Relaxed structures from a DFT study of interstitial Mg in GeTe (R3m)

They can include metastable forms and reference structures, such as a clean host or a free molecule. Learned potentials proposed many of the starting structures, and made any amorphous part.

A periodic cell (Ge25MgTe25, charge +2), relaxed in r2SCAN+rVV10:
51
Lattice="0 0 -10.8076 10.4285 6.0209 -3.6025 0 -12.0418 -3.6025" pbc="T T T"
Te 8.355 -7.204 -16.322
Ge 0.265 -11.88 -14.462
Ge 6.257 -8.412 -14.515
Ge 8.301 -4.823 -14.461
Ge 10.393 -1.194 -14.445
Ge 8.325 2.195 -14.4
Te 2.081 -5.989 -12.962
Te 6.249 -5.996 -12.959
Te 4.171 -2.377 -12.963
Te 6.26 1.211 -12.95
Te 0.024 -9.586 -12.93
Te 4.157 -9.625 -12.911
Te 8.356 -2.365 -12.921
Ge 8.417 -7.168 -11.292
Ge 2.188 -10.767 -10.919
Ge 4.112 -7.192 -10.908
Ge 2.04 -3.6 -10.906
Ge 6.16 -3.604 -10.928
Ge 8.32 -0.086 -10.891
Ge 10.392 3.603 -10.86
Ge 4.158 0 -10.833
Te 8.346 -4.663 -9.476
Te 6.154 -8.475 -9.423
Te 2.091 -8.391 -9.365
Te 6.269 -1.198 -9.362
Te 8.345 2.415 -9.361
Te 0.017 -12.016 -9.33
Te 0.028 -4.794 -9.325
Te 4.181 -4.8 -9.337
Te 2.134 -1.185 -9.334
Mg 8.372 -7.192 -8.291
Ge 4.25 -9.578 -7.357
Ge 0.053 -9.621 -7.314
Ge 8.319 -2.436 -7.3
Ge 10.379 1.136 -7.329
Ge 6.245 1.152 -7.301
Ge 2.043 -6.012 -7.247
Ge 6.051 -5.914 -7.193
Ge 4.15 -2.424 -7.245
Te 0.015 -7.22 -5.758
Te 4.196 0.007 -5.759
Te 2.09 -10.814 -5.703
Te 4.161 -7.202 -5.743
Te 2.121 -3.597 -5.717
Te 6.271 -3.578 -5.723
Te 8.352 0.027 -5.732
Ge 4.072 -4.778 -3.687
Ge 2.11 -1.138 -3.708
Ge 2.063 -8.422 -3.62
Ge 6.228 -1.222 -3.642
Te 0.12 -2.46 -2.272

A periodic cell (Ge25MgTe25), relaxed in r2SCAN+rVV10:
51
Lattice="0 0 -10.8076 10.4285 6.0209 -3.6025 0 -12.0418 -3.6025" pbc="T T T"
Ge 8.401 -4.8 -14.582
Ge 10.416 -1.253 -14.442
Te 0.009 -9.654 -12.862
Te 2.126 -6.004 -12.91
Te 6.265 -6.007 -12.88
Te 4.19 -2.401 -12.925
Te 8.372 -2.417 -12.9
Te 8.384 4.838 -12.894
Te 6.252 1.195 -12.848
Ge 4.261 -6.921 -11.099
Ge 1.768 -11.019 -11.014
Ge 4.172 0 -10.974
Ge 6.297 3.635 -10.964
Ge 8.345 -7.222 -10.911
Ge 6.271 -3.661 -10.899
Ge 2.003 -3.649 -10.883
Ge 8.334 -0.042 -10.883
Mg 4.138 -9.648 -10.273
Te 4.197 2.421 -9.483
Te 0.02 -4.801 -9.293
Te 4.204 -4.796 -9.337
Te 2.075 -1.188 -9.262
Te 6.295 -1.183 -9.307
Te 8.361 2.407 -9.276
Te 1.945 -8.379 -9.16
Te 8.333 -4.835 -9.245
Te 10.382 5.993 -9.221
Ge 6.567 1.125 -7.487
Ge 0.045 -2.365 -7.372
Ge 0.01 -9.644 -7.319
Ge 2.039 -6.055 -7.267
Ge 6.291 -6.048 -7.327
Ge 10.426 -6.021 -7.34
Ge 8.273 -2.471 -7.284
Ge 10.396 1.239 -7.294
Ge 4.122 -2.4 -7.237
Te 0.017 -7.215 -5.71
Te 2.095 -3.591 -5.695
Te 6.285 -3.611 -5.69
Te 8.385 0.011 -5.74
Te 4.16 -7.227 -5.641
Te 4.153 -0.147 -5.562
Te 10.411 3.614 -5.647
Te 6.376 3.678 -5.593
Ge 2.091 -8.429 -3.772
Ge 4.136 -4.811 -3.683
Ge 2.079 -1.186 -3.716
Ge 6.209 -1.233 -3.667
Ge 8.337 2.444 -3.72
Ge 4.179 2.413 -3.562
Te 2.096 1.209 -2.061

A periodic cell (Ge25MgTe25, charge +1, atomic moments summing to 0.5 μB), relaxed in r2SCAN+rVV10:
51
Lattice="0 0 -10.8076 10.4285 6.0209 -3.6025 0 -12.0418 -3.6025" pbc="T T T"
Te 8.302 -7.23 -16.299
Ge 6.268 -8.408 -14.534
Ge 8.332 -4.826 -14.493
Ge 10.408 -1.203 -14.448
Ge 8.307 2.196 -14.397
Te 2.093 -5.998 -12.964
Te 4.172 -2.377 -12.965
Te 0.009 -9.617 -12.919
Te 4.138 -9.639 -12.886
Te 6.256 -6.002 -12.942
Te 10.42 -6.011 -12.918
Te 8.365 -2.371 -12.924
Te 6.239 1.207 -12.926
Ge 8.385 -7.187 -11.264
Ge 2.171 -10.776 -10.936
Ge 4.152 -7.197 -10.932
Ge 2.041 -3.588 -10.904
Ge 6.174 -3.6 -10.923
Ge 8.317 -0.062 -10.888
Ge 10.4 3.63 -10.894
Ge 4.144 0.008 -10.842
Te 8.351 -4.656 -9.456
Te 6.143 -8.481 -9.374
Te 2.103 -8.396 -9.354
Te 6.266 -1.184 -9.36
Te 0.025 -4.798 -9.327
Te 4.188 -4.803 -9.336
Te 2.094 -1.182 -9.319
Te 8.344 2.421 -9.341
Mg 8.381 -7.188 -8.281
Ge 4.225 -9.589 -7.395
Ge 0.076 -9.62 -7.336
Ge 8.329 -2.441 -7.301
Ge 10.387 1.147 -7.324
Ge 6.264 1.191 -7.327
Ge 2.055 -6.018 -7.245
Ge 6.04 -5.927 -7.193
Ge 4.152 -2.406 -7.247
Te 0.019 -7.219 -5.76
Te 4.199 0.021 -5.751
Te 2.096 -10.813 -5.688
Te 4.149 -7.219 -5.72
Te 2.117 -3.586 -5.723
Te 6.273 -3.58 -5.723
Te 8.353 0.035 -5.731
Ge 0.271 -11.873 -3.726
Ge 4.093 -4.791 -3.687
Ge 2.124 -1.12 -3.734
Ge 2.066 -8.438 -3.634
Ge 6.229 -1.212 -3.64
Te 0.132 -2.459 -2.254

A periodic cell (Ge25MgTe25), relaxed in r2SCAN+rVV10:
51
Lattice="0 0 -10.8076 10.4285 6.0209 -3.6025 0 -12.0418 -3.6025" pbc="T T T"
Te 10.393 -3.657 -16.484
Te 8.082 -7.173 -16.056
Ge 2.01 -8.533 -14.4
Ge 6.204 -8.423 -14.434
Ge 8.301 -4.773 -14.388
Mg 8.258 0.673 -14.125
Te 4.192 -2.36 -12.968
Te 2.104 -6.017 -12.915
Te 8.366 -2.3 -12.932
Te 4.074 -9.656 -12.799
Te 6.226 -5.958 -12.821
Te 6.058 1.325 -12.687
Ge 0.093 -7.469 -11.028
Ge 4.241 -7.254 -10.868
Ge 6.266 -3.672 -10.876
Ge 4.144 -0.014 -10.871
Ge 10.414 3.634 -10.88
Ge 2.137 -3.646 -10.841
Ge 8.263 0.008 -10.787
Te 0.012 -11.962 -9.298
Te 2.114 -8.399 -9.304
Te 4.237 -4.779 -9.301
Te 8.39 -4.828 -9.335
Te 2.015 -1.203 -9.288
Te 6.252 -1.164 -9.301
Te 8.32 2.44 -9.274
Te 0.172 -4.67 -9.215
Ge 6.239 1.253 -7.383
Ge 8.376 4.822 -7.359
Ge 0.012 -9.702 -7.299
Ge 2.051 -6.073 -7.299
Ge 8.306 -2.527 -7.285
Ge 4.11 -2.405 -7.322
Ge 2.119 1.186 -7.343
Ge 6.177 -6.119 -7.147
Te 8.384 0.008 -5.973
Te 2.069 -10.84 -5.745
Te 0.022 -7.212 -5.749
Te 4.133 -7.199 -5.663
Te 2.131 -3.567 -5.737
Te 6.24 -3.555 -5.687
Te 4.229 0.076 -5.743
Te 6.367 3.665 -5.689
Ge 10.287 5.478 -3.96
Ge 2.209 -1.171 -3.92
Ge 0.071 -4.934 -3.814
Ge 4.131 -4.89 -3.678
Ge 6.126 -1.34 -3.729
Ge 4.09 2.352 -3.651
Ge 8.753 3.344 -3.731
Te 0.226 -2.38 -2.419

A periodic cell (Ge25MgTe25), relaxed in r2SCAN+rVV10:
51
Lattice="0 0 -10.8076 10.4285 6.0209 -3.6025 0 -12.0418 -3.6025" pbc="T T T"
Te 8.349 -7.214 -16.581
Te 10.423 -3.58 -16.577
Ge 6.234 -8.437 -14.463
Ge 8.284 -4.776 -14.519
Ge 10.388 -1.171 -14.484
Ge 4.114 -5.026 -14.419
Te 4.19 -9.604 -12.939
Te 2.039 -6.019 -12.908
Te 6.266 -5.999 -12.945
Te 8.316 -2.379 -12.915
Te 6.245 1.203 -12.917
Te 10.362 1.186 -12.865
Te 4.085 -2.434 -12.71
Ge 8.399 0.055 -10.958
Ge 2.008 -10.827 -10.922
Ge 4.127 -7.27 -10.908
Ge 8.314 -7.23 -10.855
Ge 2.084 -3.593 -10.949
Ge 6.24 -3.565 -10.949
Ge 10.399 -3.593 -10.861
Ge 4.182 -0.011 -10.943
Te 2.077 -8.398 -9.373
Te 8.355 2.437 -9.352
Te 0.017 -12.028 -9.34
Te 4.162 -4.792 -9.341
Te 8.361 -4.78 -9.336
Te 2.085 -1.192 -9.336
Te 6.204 -1.214 -9.302
Ge 4.174 -2.382 -7.668
Ge 2.104 -5.989 -7.366
Ge 0.008 -2.377 -7.363
Ge 8.388 -2.31 -7.376
Ge 6.34 1.221 -7.375
Ge 10.424 1.225 -7.415
Ge 6.213 -6.059 -7.329
Ge 10.353 -6.007 -7.305
Te 0.014 -7.194 -5.751
Te 6.394 -3.661 -5.835
Te 4.178 0.171 -5.828
Te 6.266 3.618 -5.771
Te 2.091 -10.807 -5.741
Te 4.175 -7.18 -5.735
Te 1.928 -3.682 -5.733
Te 8.331 0.018 -5.693
Te 10.385 3.597 -5.699
Mg 4.196 -2.388 -4.723
Ge 6.494 -1.042 -3.759
Ge 2.05 -8.422 -3.657
Ge 4.154 2.374 -3.71
Ge 8.331 2.389 -3.678
Ge 1.86 -1.124 -3.612

A periodic cell (Ge50MgTe50, charge +2), relaxed in r2SCAN+rVV10:
101
Lattice="10.4285 -6.0209 -7.205 0 12.0418 -7.205 10.4285 6.0209 7.205" pbc="T T T"
Ge 10.581 6.124 -14.275
Ge 10.441 3.538 -10.851
Ge 8.353 7.204 -10.796
Ge 12.529 7.174 -10.833
Te 16.615 9.621 -9.581
Te 10.434 -1.137 -9.366
Te 8.352 2.463 -9.373
Te 12.533 2.457 -9.354
Te 6.256 6.074 -9.365
Te 10.438 6.073 -9.364
Te 14.606 6.07 -9.369
Te 4.185 9.715 -9.362
Te 12.515 9.713 -9.353
Te 8.355 9.732 -9.307
Mg 18.783 10.842 -8.299
Ge 6.261 8.329 -7.256
Ge 10.455 8.327 -7.26
Ge 14.61 8.362 -7.288
Ge 8.36 11.878 -7.289
Ge 10.418 1.156 -7.241
Ge 8.357 4.748 -7.226
Ge 12.521 4.759 -7.235
Ge 4.215 11.995 -7.25
Ge 12.506 11.989 -7.249
Ge 16.557 12.139 -7.052
Te 8.353 0.066 -5.755
Te 12.504 0.074 -5.774
Te 6.267 3.672 -5.753
Te 10.432 3.669 -5.753
Te 14.597 3.672 -5.767
Te 4.153 7.279 -5.789
Te 8.35 7.267 -5.762
Te 12.544 7.275 -5.784
Te 16.694 7.268 -5.796
Te 10.433 10.85 -5.796
Te 6.267 10.852 -5.793
Te 10.455 -3.493 -5.732
Te 2.136 10.911 -5.724
Te 14.561 10.905 -5.715
Te 18.766 10.998 -5.527
Ge 14.529 -1.205 -3.713
Ge 16.645 2.38 -3.671
Ge 18.788 5.962 -3.65
Ge 8.357 9.523 -3.655
Ge 6.265 13.099 -3.71
Ge 10.447 13.101 -3.711
Ge 6.282 -1.202 -3.577
Ge 10.439 -1.207 -3.577
Ge 4.183 2.374 -3.609
Ge 8.361 2.373 -3.627
Ge 12.538 2.369 -3.604
Ge 10.434 5.95 -3.643
Ge 2.103 5.97 -3.625
Ge 6.285 5.952 -3.645
Ge 14.613 5.97 -3.62
Ge 4.19 9.557 -3.626
Ge 12.525 9.556 -3.621
Ge 16.7 9.56 -3.638
Ge 14.611 13.197 -3.637
Te 10.513 15.647 -2.389
Te 18.778 1.387 -2.225
Te 4.175 4.883 -2.159
Te 8.352 4.88 -2.165
Te 12.526 4.879 -2.157
Te 16.698 4.889 -2.162
Te 6.27 8.47 -2.159
Te 10.425 8.468 -2.158
Te 8.35 12.089 -2.159
Te 12.522 12.094 -2.168
Te 2.086 1.26 -2.136
Te 6.262 1.299 -2.13
Te 10.439 1.294 -2.129
Te 14.62 1.262 -2.134
Te 14.595 8.476 -2.142
Ge 18.789 3.575 -0.061
Ge 12.578 7.197 -0.052
Ge 6.264 10.745 -0.054
Ge 10.45 10.744 -0.057
Ge 8.35 14.188 -0.072
Ge 12.53 14.395 -0.091
Ge 2.124 3.593 -0.047
Ge 6.25 3.575 -0.037
Ge 10.461 3.574 -0.041
Ge 14.598 3.59 -0.046
Ge 4.14 7.197 -0.047
Ge 8.355 7.184 -0.041
Ge 16.734 7.18 -0.035
Ge 14.622 10.782 -0.03
Te 8.347 2.43 1.393
Te 4.175 2.485 1.437
Te 12.526 2.482 1.436
Te 6.253 6.109 1.432
Te 10.444 6.107 1.426
Te 14.629 6.098 1.426
Te 8.35 9.692 1.427
Te 12.527 9.692 1.435
Te 10.434 13.292 1.402
Te 16.678 2.529 1.477
Ge 8.36 4.647 3.159
Ge 12.62 4.824 3.484
Ge 10.501 8.398 3.533

A periodic cell (Ge50MgTe50), relaxed in r2SCAN+rVV10:
101
Lattice="10.4285 -6.0209 -7.205 0 12.0418 -7.205 10.4285 6.0209 7.205" pbc="T T T"
Ge 10.407 3.585 -10.776
Ge 12.487 7.158 -10.81
Ge 8.323 7.245 -10.68
Te 4.17 9.724 -9.403
Te 12.506 9.669 -9.371
Te 10.412 -1.163 -9.346
Te 8.304 2.465 -9.327
Te 12.496 2.469 -9.345
Te 10.414 6.11 -9.275
Te 14.587 6.089 -9.343
Te 16.74 9.672 -9.322
Te 8.338 9.757 -9.306
Te 6.197 6.113 -9.231
Ge 12.492 11.946 -7.273
Ge 12.41 -2.532 -7.187
Ge 10.445 1.095 -7.242
Ge 8.333 4.728 -7.223
Ge 12.479 4.736 -7.219
Ge 10.407 8.316 -7.24
Ge 2.214 8.38 -7.247
Ge 6.264 8.361 -7.227
Ge 14.56 8.37 -7.204
Ge 4.133 11.985 -7.25
Ge 8.313 11.988 -7.197
Ge 16.645 11.967 -7.104
Te 8.349 0.043 -5.767
Te 8.32 7.249 -5.752
Te 2.042 10.859 -5.838
Te 10.413 10.871 -5.77
Te 10.38 -3.625 -5.69
Te 12.483 0.02 -5.73
Te 6.249 3.645 -5.748
Te 10.408 3.644 -5.733
Te 14.557 3.628 -5.738
Te 4.2 7.268 -5.723
Te 12.467 7.264 -5.742
Te 6.204 10.916 -5.736
Te 14.517 10.896 -5.716
Te 16.455 7.359 -5.507
Te 18.485 10.964 -5.302
Ge 10.536 13.098 -3.808
Ge 10.434 -1.369 -3.718
Ge 8.296 9.5 -3.681
Ge 4.14 9.559 -3.671
Ge 6.185 13.25 -3.684
Ge 6.287 -1.25 -3.613
Ge 14.675 -1.297 -3.592
Ge 4.128 2.322 -3.643
Ge 8.328 2.297 -3.615
Ge 12.486 2.302 -3.579
Ge 16.721 2.283 -3.63
Ge 2.069 5.948 -3.617
Ge 6.205 5.871 -3.642
Ge 10.411 5.865 -3.618
Ge 14.619 5.944 -3.639
Ge 18.761 5.97 -3.583
Ge 12.52 9.518 -3.57
Ge 16.665 9.601 -3.625
Ge 14.626 13.18 -3.602
Te 10.647 15.696 -2.514
Te 8.352 12.078 -2.408
Te 2.063 1.217 -2.189
Te 6.196 8.471 -2.153
Te 12.503 12.071 -2.17
Te 10.4 1.239 -2.132
Te 14.614 1.241 -2.14
Te 18.779 1.216 -2.134
Te 6.222 1.256 -2.147
Te 4.136 4.838 -2.128
Te 8.29 4.84 -2.136
Te 12.453 4.825 -2.106
Te 16.683 4.858 -2.146
Te 10.369 8.458 -2.124
Te 14.503 8.42 -2.018
Ge 10.342 17.405 -0.332
Ge 10.531 10.616 -0.151
Ge 10.442 3.536 -0.085
Ge 14.643 3.559 -0.072
Ge 8.34 7.084 -0.066
Ge 12.578 7.14 -0.115
Ge 16.735 7.141 -0.105
Ge 6.076 10.613 -0.133
Ge 14.637 10.724 -0.058
Ge 6.216 3.522 -0.022
Ge 18.808 3.495 0.018
Ge 4.127 7.092 -0.028
Ge 8.907 15.261 0.03
Mg 8.235 12.622 0.293
Te 8.311 2.472 1.443
Te 12.537 2.471 1.393
Te 10.398 6.069 1.436
Te 14.641 6.088 1.396
Te 8.309 9.701 1.364
Te 4.108 2.447 1.458
Te 16.665 2.475 1.472
Te 6.216 6.065 1.455
Te 12.501 9.658 1.451
Te 10.581 13.487 1.564
Ge 12.691 4.817 3.308
Ge 8.395 4.748 3.477
Ge 10.425 8.312 3.546

A periodic cell (Ge50MgTe50, charge +1, atomic moments summing to 0.5 μB), relaxed in r2SCAN+rVV10:
101
Lattice="10.4285 -6.0209 -7.205 0 12.0418 -7.205 10.4285 6.0209 7.205" pbc="T T T"
Ge 10.417 3.534 -10.826
Ge 12.498 7.148 -10.833
Ge 8.318 7.155 -10.801
Te 16.619 9.643 -9.502
Te 10.419 -1.139 -9.361
Te 14.59 6.073 -9.37
Te 4.168 9.716 -9.351
Te 12.492 9.702 -9.352
Te 8.319 2.453 -9.35
Te 12.521 2.455 -9.347
Te 6.225 6.054 -9.322
Te 10.412 6.055 -9.349
Te 8.328 9.725 -9.298
Mg 18.826 10.848 -8.202
Ge 14.616 8.372 -7.302
Ge 8.34 11.885 -7.289
Ge 10.41 1.144 -7.233
Ge 8.319 4.715 -7.235
Ge 12.504 4.755 -7.235
Ge 6.239 8.337 -7.246
Ge 10.433 8.318 -7.233
Ge 4.186 11.976 -7.226
Ge 12.492 11.977 -7.248
Ge 16.57 12.095 -6.994
Te 8.338 0.062 -5.754
Te 12.493 0.064 -5.752
Te 10.415 3.666 -5.76
Te 14.586 3.666 -5.756
Te 4.139 7.272 -5.772
Te 12.53 7.27 -5.776
Te 16.676 7.263 -5.784
Te 10.419 10.849 -5.79
Te 6.252 10.866 -5.773
Te 10.422 -3.545 -5.749
Te 6.229 3.648 -5.727
Te 8.322 7.258 -5.75
Te 2.092 10.906 -5.745
Te 14.532 10.892 -5.693
Te 18.663 10.928 -5.426
Ge 14.54 -1.228 -3.68
Ge 4.176 2.364 -3.663
Ge 16.628 2.375 -3.659
Ge 8.328 9.491 -3.668
Ge 16.709 9.566 -3.683
Ge 6.257 13.147 -3.67
Ge 10.428 13.095 -3.692
Ge 6.268 -1.21 -3.561
Ge 10.412 -1.223 -3.582
Ge 8.339 2.359 -3.629
Ge 12.527 2.357 -3.612
Ge 6.245 5.937 -3.628
Ge 2.085 5.957 -3.626
Ge 10.416 5.95 -3.642
Ge 14.588 5.976 -3.614
Ge 18.768 5.96 -3.63
Ge 4.168 9.549 -3.632
Ge 12.507 9.522 -3.593
Ge 14.592 13.175 -3.601
Te 10.53 15.653 -2.371
Te 18.764 1.379 -2.217
Te 4.152 4.859 -2.152
Te 8.329 4.87 -2.163
Te 12.506 4.876 -2.153
Te 16.675 4.884 -2.156
Te 6.245 8.463 -2.157
Te 10.39 8.461 -2.153
Te 12.499 12.076 -2.151
Te 2.06 1.255 -2.109
Te 6.241 1.302 -2.146
Te 10.425 1.281 -2.137
Te 14.6 1.263 -2.13
Te 14.549 8.455 -2.08
Te 8.337 12.088 -2.145
Ge 0.244 0.136 -0.056
Ge 18.765 3.55 -0.061
Ge 12.61 7.214 -0.092
Ge 8.333 14.166 -0.08
Ge 12.515 14.37 -0.073
Ge 2.092 3.584 -0.017
Ge 6.231 3.573 -0.023
Ge 10.45 3.571 -0.041
Ge 14.585 3.576 -0.043
Ge 4.136 7.176 -0.043
Ge 8.337 7.174 -0.029
Ge 16.716 7.182 -0.041
Ge 6.243 10.734 -0.043
Ge 10.434 10.736 -0.022
Ge 14.603 10.754 -0.037
Te 8.339 2.445 1.405
Te 12.513 2.483 1.44
Te 6.233 6.099 1.446
Te 10.421 6.098 1.448
Te 14.609 6.097 1.438
Te 8.328 9.681 1.446
Te 10.421 13.276 1.42
Te 4.154 2.48 1.459
Te 16.665 2.521 1.489
Te 12.511 9.68 1.468
Ge 8.453 4.685 3.189
Ge 12.621 4.835 3.467
Ge 10.488 8.389 3.53

A periodic cell (Ge50MgTe50, charge +2), relaxed in r2SCAN+rVV10:
101
Lattice="10.4285 -6.0209 -7.205 0 12.0418 -7.205 10.4285 6.0209 7.205" pbc="T T T"
Ge 10.448 3.612 -10.827
Ge 8.352 7.223 -10.835
Ge 12.529 7.237 -10.842
Te 16.598 9.585 -9.548
Te 10.446 -1.183 -9.368
Te 8.354 2.419 -9.369
Te 6.268 6.028 -9.378
Te 10.441 6.03 -9.383
Te 14.607 6.013 -9.38
Te 4.191 9.647 -9.377
Te 12.514 9.646 -9.379
Te 12.55 2.406 -9.348
Te 8.357 9.671 -9.343
Mg 18.784 10.822 -8.316
Ge 14.548 1.234 -7.252
Ge 14.602 8.433 -7.274
Ge 8.352 11.933 -7.28
Ge 6.3 1.222 -7.234
Ge 10.407 1.225 -7.23
Ge 4.197 4.828 -7.236
Ge 8.354 4.819 -7.218
Ge 12.512 4.828 -7.238
Ge 6.261 8.402 -7.237
Ge 10.449 8.405 -7.238
Te 10.453 -3.563 -5.755
Te 8.353 0.005 -5.776
Te 12.504 0.025 -5.779
Te 6.274 3.627 -5.761
Te 10.436 3.63 -5.759
Te 14.589 3.625 -5.779
Te 4.172 7.236 -5.783
Te 8.355 7.234 -5.759
Te 12.537 7.237 -5.783
Te 16.679 7.199 -5.773
Te 2.137 10.836 -5.758
Te 6.272 10.819 -5.791
Te 10.433 10.822 -5.79
Te 14.565 10.837 -5.755
Te 18.782 10.861 -5.56
Ge 14.526 -1.139 -3.694
Ge 16.64 2.45 -3.67
Ge 6.266 13.149 -3.69
Ge 10.446 13.148 -3.691
Ge 6.282 -1.175 -3.602
Ge 10.426 -1.169 -3.6
Ge 4.193 2.421 -3.617
Ge 8.357 2.425 -3.632
Ge 12.512 2.42 -3.611
Ge 2.12 6.019 -3.604
Ge 6.283 6.015 -3.629
Ge 10.428 6.012 -3.628
Ge 14.586 6.017 -3.601
Ge 18.786 6.027 -3.629
Ge 4.192 9.612 -3.61
Ge 8.352 9.595 -3.62
Ge 12.515 9.609 -3.61
Ge 16.689 9.633 -3.618
Ge 14.612 13.257 -3.633
Te 18.782 1.326 -2.289
Te 10.538 15.602 -2.343
Te 6.269 1.233 -2.157
Te 4.196 4.823 -2.157
Te 8.356 4.823 -2.167
Te 12.513 4.823 -2.151
Te 16.694 4.839 -2.168
Te 6.278 8.423 -2.155
Te 10.426 8.423 -2.156
Te 12.532 12.035 -2.176
Te 2.096 1.214 -2.142
Te 10.437 1.235 -2.149
Te 14.615 1.216 -2.145
Te 14.588 8.425 -2.14
Te 8.356 12.054 -2.149
Ge 18.778 3.609 -0.075
Ge 12.585 7.255 -0.05
Ge 12.533 14.448 -0.074
Ge 4.213 0.016 -0.042
Ge 12.497 0.017 -0.042
Ge 2.115 3.644 -0.036
Ge 6.259 3.621 -0.032
Ge 10.447 3.623 -0.031
Ge 14.589 3.646 -0.036
Ge 8.352 7.233 -0.034
Ge 6.254 10.801 -0.029
Ge 10.457 10.798 -0.038
Ge 8.355 14.205 0.014
Ge 0.172 0.103 0.08
Ge 16.534 0.098 0.083
Te 4.184 2.423 1.43
Te 8.354 2.399 1.41
Te 12.524 2.421 1.429
Te 6.255 6.041 1.422
Te 10.45 6.045 1.421
Te 14.629 6.047 1.427
Te 8.358 9.631 1.431
Te 12.547 9.644 1.425
Te 10.458 13.216 1.43
Te 16.677 2.453 1.451
Ge 8.356 4.741 3.161
Ge 12.607 4.88 3.511
Ge 10.499 8.47 3.538

A periodic cell (Ge50MgTe50), relaxed in r2SCAN+rVV10:
101
Lattice="10.4285 -6.0209 -7.205 0 12.0418 -7.205 10.4285 6.0209 7.205" pbc="T T T"
Ge 10.42 3.615 -10.798
Ge 8.323 7.244 -10.771
Ge 12.475 7.22 -10.82
Te 10.413 -1.221 -9.366
Te 14.583 6.02 -9.364
Te 4.179 9.648 -9.409
Te 12.495 9.622 -9.375
Te 8.317 2.409 -9.348
Te 12.498 2.402 -9.342
Te 6.22 6.037 -9.299
Te 10.406 6.037 -9.324
Te 16.734 9.632 -9.338
Te 8.329 9.678 -9.316
Ge 10.405 8.384 -7.255
Ge 8.386 -2.435 -7.179
Ge 12.418 -2.443 -7.165
Ge 10.427 1.192 -7.209
Ge 16.419 4.709 -7.238
Ge 8.329 4.8 -7.213
Ge 12.462 4.807 -7.21
Ge 2.243 8.432 -7.25
Ge 6.278 8.419 -7.234
Ge 14.533 8.418 -7.241
Ge 8.317 12.007 -7.244
Ge 16.64 12.037 -7.147
Te 8.335 0.017 -5.754
Te 6.256 3.612 -5.754
Te 4.222 7.206 -5.753
Te 8.327 7.208 -5.76
Te 12.462 7.217 -5.756
Te 6.223 10.841 -5.756
Te 10.407 10.795 -5.799
Te 14.527 10.829 -5.755
Te 10.384 -3.618 -5.672
Te 12.481 -0.011 -5.733
Te 10.402 3.613 -5.73
Te 14.499 3.555 -5.715
Te 2.095 10.79 -5.741
Te 16.436 7.236 -5.614
Te 18.53 10.959 -5.399
Ge 10.531 13.18 -3.886
Ge 10.413 -1.345 -3.731
Ge 8.301 9.565 -3.673
Ge 6.197 13.305 -3.679
Ge 6.287 -1.207 -3.613
Ge 14.656 -1.239 -3.59
Ge 4.124 2.359 -3.591
Ge 8.329 2.362 -3.59
Ge 12.456 2.353 -3.558
Ge 16.722 2.357 -3.619
Ge 2.097 6.005 -3.586
Ge 6.226 5.981 -3.594
Ge 10.408 5.963 -3.588
Ge 14.581 5.977 -3.622
Ge 18.758 6.009 -3.576
Ge 4.145 9.619 -3.624
Ge 12.512 9.606 -3.613
Ge 16.644 9.618 -3.587
Ge 14.628 13.234 -3.624
Te 10.541 15.595 -2.558
Te 8.36 12.061 -2.419
Te 2.055 1.161 -2.172
Te 18.777 1.159 -2.158
Te 16.681 4.802 -2.16
Te 12.501 12.037 -2.197
Te 6.226 1.197 -2.135
Te 10.385 1.175 -2.134
Te 14.596 1.187 -2.144
Te 4.155 4.786 -2.118
Te 8.304 4.807 -2.127
Te 12.448 4.78 -2.106
Te 6.224 8.434 -2.133
Te 10.391 8.439 -2.133
Te 14.523 8.387 -2.105
Ge 12.492 -0.032 -0.072
Ge 10.43 3.57 -0.084
Ge 14.639 3.613 -0.06
Ge 8.326 7.18 -0.065
Ge 12.541 7.183 -0.068
Ge 10.592 10.678 -0.111
Ge 4.136 0.003 -0.014
Ge 6.22 3.587 -0.018
Ge 4.126 7.155 -0.024
Ge 16.721 7.235 -0.047
Ge 14.64 10.814 -0.039
Ge 9.09 15.148 -0.035
Ge 10.267 17.435 -0.019
Mg 8.291 12.539 0.299
Te 8.308 2.398 1.426
Te 12.535 2.395 1.376
Te 6.224 6.01 1.44
Te 10.403 6.01 1.407
Te 14.634 6.032 1.401
Te 8.311 9.646 1.397
Te 12.542 9.592 1.447
Te 4.111 2.403 1.451
Te 16.669 2.434 1.46
Te 10.663 13.319 1.543
Ge 12.635 4.871 3.406
Ge 8.332 4.812 3.455
Ge 10.407 8.385 3.562

A periodic cell (Ge25MgTe25), relaxed in r2SCAN+rVV10:
51
Lattice="0 0 -10.8076 10.4285 6.0209 -3.6025 0 -12.0418 -3.6025" pbc="T T T"
Te 8.361 -7.211 -16.533
Te 10.424 -3.619 -16.468
Ge 8.351 -4.814 -14.607
Ge 6.167 -8.458 -14.528
Te 8.38 -2.389 -13.112
Te 4.186 -9.605 -12.916
Te 2.129 -5.995 -12.92
Te 6.251 -6 -12.883
Te 4.186 -2.417 -12.881
Te 6.293 1.231 -12.933
Ge 8.452 0.296 -11.086
Ge 0.052 -7.203 -10.988
Ge 4.222 -7.191 -11.015
Ge 5.95 -3.802 -11.042
Ge 2.153 -3.608 -10.994
Ge 8.293 -7.207 -10.856
Ge 4.151 -0.048 -10.86
Mg 8.317 -2.468 -10.304
Te 8.377 2.453 -9.362
Te 0.036 -12.006 -9.325
Te 2.107 -8.422 -9.299
Te 6.261 -8.4 -9.313
Te 0.02 -4.797 -9.293
Te 2.12 -1.205 -9.321
Te 8.315 -4.97 -9.157
Te 4.132 -4.841 -9.244
Te 6.143 -1.132 -9.196
Ge 0.317 -9.7 -7.526
Ge 4.142 -9.611 -7.312
Ge 2.095 -6.024 -7.339
Ge 6.247 -6.014 -7.346
Ge 0.009 -2.446 -7.313
Ge 4.193 -2.421 -7.339
Ge 2.073 1.173 -7.316
Ge 6.212 1.177 -7.283
Ge 8.35 -2.403 -7.189
Te 2.117 -10.818 -5.753
Te 4.144 -7.225 -5.654
Te 2.092 -3.621 -5.675
Te 6.269 -3.603 -5.685
Te 4.192 0.023 -5.737
Te 8.342 0.011 -5.667
Te 0.108 -7.148 -5.624
Ge 2.082 -8.399 -3.756
Ge 4.171 -4.829 -3.764
Ge 6.261 -1.213 -3.786
Ge 0.027 -4.837 -3.733
Ge 2.01 -1.262 -3.708
Ge 8.301 2.415 -3.69
Ge 10.384 5.995 -3.684
Te 0.032 -2.397 -2.113
